Be2Cd4SeTe5 (Pmm2)

Be2Cd4SeTe5 was modelled from Mg2Cd4SeTe5 (Pmm2; itself made from CdTe by substitution) by replacing Mg by Be.

How was it computed?
We optimised the atoms and lattice with plane-wave PBEsol in VASP, keeping the symmetry. We then ran the hybrid PBE0@PBE (GPAW) on the result. For comparison we relaxed it with the machine-learned potential PET-MAD-S 1.6.

Computing times, on virtual CPUs of a shared server
Method | k-points | One run
PBEsol (VASP) | 6×6×1 | not given
GLLB-SC (GPAW) | 6×6×1 | 1.9 min on 2 CPUs
PBE0@PBE (GPAW) | 3×3×1 | 70 s on 2 CPUs
PET-MAD-S 1.6 | n/a | under 1 s on 1 CPU
One run is the wall time to compute the 12-atom cell from scratch, at fixed geometry with those k-points, plus any analysis of its bands, orbitals and charges, which differs between methods.

Spin-orbit coupling is left out of the properties listed below, though the crystal holds Te.

Where are the atoms?
data_Be2Cd4SeTe5
_symmetry_space_group_name_H-M 'Pmm2'
_symmetry_Int_Tables_number 25
_cell_length_a 4.289
_cell_length_b 4.289
_cell_length_c 18.826
_cell_angle_alpha 90
_cell_angle_beta 90
_cell_angle_gamma 90
loop_
_atom_site_label
_atom_site_fract_x
_atom_site_fract_y
_atom_site_fract_z
Be1 0 0 0.0063
Be2 0 0 0.331
Se1 0.5 0 0.5751
Cd1 0.5 0.5 0.1686
Cd2 0.5 0.5 0.4933
Cd3 0 0 0.6571
Cd4 0.5 0.5 0.8439
Te1 0.5 0 0.263
Te2 0 0.5 0.3988
Te3 0 0.5 0.7505
Te4 0.5 0 0.9384
Te5 0 0.5 0.0741

What does the calculation predict?
Band gap (eV): PBEsol gives 0.95, PBE0@PBE gives 2.46
Formation energy (eV/atom): PBEsol gives −0.351, PET-MAD-S 1.6 gives −0.541
Volume per atom (Å³): PBEsol gives 28.86, PET-MAD-S 1.6 gives 29.56
Bulk modulus (GPa): PBEsol gives 49, PET-MAD-S 1.6 gives 46

In PBEsol the gap is direct; the valence edge is mainly Te p.

What is known of its stability?
At 0 K, PBEsol finds a vibration that is very soft or unstable.